Relaxed structures: PbCdSeTe

In PbCdSeTe, every Cd atom was replaced by Mg, Zn or Hg. Each began in the structure of PbCdSeTe, and the atoms and the lattice relaxed within its symmetry.

PbCdSeTe (P2/m), unstable to distortion according to a learned potential, relaxed in PBEsol (VASP):
{"group": "P2/m", "cell": {"a": 7.382, "b": 4.298, "c": 7.428, "beta": 109.38}, "sites": [["Cd", "1b", 0, 0.5, 0], ["Cd", "1c", 0, 0, 0.5], ["Pb", "1d", 0.5, 0, 0], ["Pb", "1h", 0.5, 0.5, 0.5], ["Se", "2m", 0.2347, 0, 0.2429], ["Te", "2n", 0.2203, 0.5, 0.7436]]}

PbMgSeTe (P2/m), relaxed in PBEsol (VASP):
{"group": "P2/m", "cell": {"a": 7.329, "b": 4.237, "c": 7.401, "beta": 109.19}, "sites": [["Mg", "1b", 0, 0.5, 0], ["Mg", "1d", 0.5, 0, 0], ["Pb", "1c", 0, 0, 0.5], ["Pb", "1h", 0.5, 0.5, 0.5], ["Se", "2m", 0.2399, 0, 0.2227], ["Te", "2n", 0.2592, 0.5, 0.7824]]}

PbZnSeTe (P2/m), unstable to distortion according to a learned potential, relaxed in PBEsol (VASP):
{"group": "P2/m", "cell": {"a": 7.139, "b": 4.141, "c": 7.271, "beta": 108.67}, "sites": [["Pb", "1c", 0, 0, 0.5], ["Pb", "1h", 0.5, 0.5, 0.5], ["Se", "2m", 0.2389, 0, 0.2201], ["Te", "2n", 0.2607, 0.5, 0.7983], ["Zn", "1b", 0, 0.5, 0], ["Zn", "1d", 0.5, 0, 0]]}

PbHgSeTe (P2/m), unstable to distortion according to a learned potential, relaxed in PBEsol (VASP):
{"group": "P2/m", "cell": {"a": 7.334, "b": 4.323, "c": 7.457, "beta": 109.01}, "sites": [["Hg", "1b", 0, 0.5, 0], ["Hg", "1c", 0, 0, 0.5], ["Pb", "1d", 0.5, 0, 0], ["Pb", "1h", 0.5, 0.5, 0.5], ["Se", "2m", 0.249, 0, 0.2491], ["Te", "2n", 0.2212, 0.5, 0.7471]]}

PbZnSeTe (P2/m), held on the lattice of PbCdSeTe, relaxed in r2SCAN (VASP):
{"group": "P2/m", "cell": {"a": 7.489, "b": 4.351, "c": 7.505, "beta": 109.16}, "sites": [["Pb", "1d", 0.5, 0, 0], ["Pb", "1h", 0.5, 0.5, 0.5], ["Se", "2m", 0.232, 0, 0.2428], ["Te", "2n", 0.1971, 0.5, 0.7431], ["Zn", "1b", 0, 0.5, 0], ["Zn", "1c", 0, 0, 0.5]]}

PbZnSeTe (P2/m), held on the lattice of PbCdSeTe, relaxed in PBEsol (VASP):
{"group": "P2/m", "cell": {"a": 7.378, "b": 4.3, "c": 7.426, "beta": 109.33}, "sites": [["Pb", "1d", 0.5, 0, 0], ["Pb", "1h", 0.5, 0.5, 0.5], ["Se", "2m", 0.2269, 0, 0.2402], ["Te", "2n", 0.1987, 0.5, 0.7409], ["Zn", "1b", 0, 0.5, 0], ["Zn", "1c", 0, 0, 0.5]]}
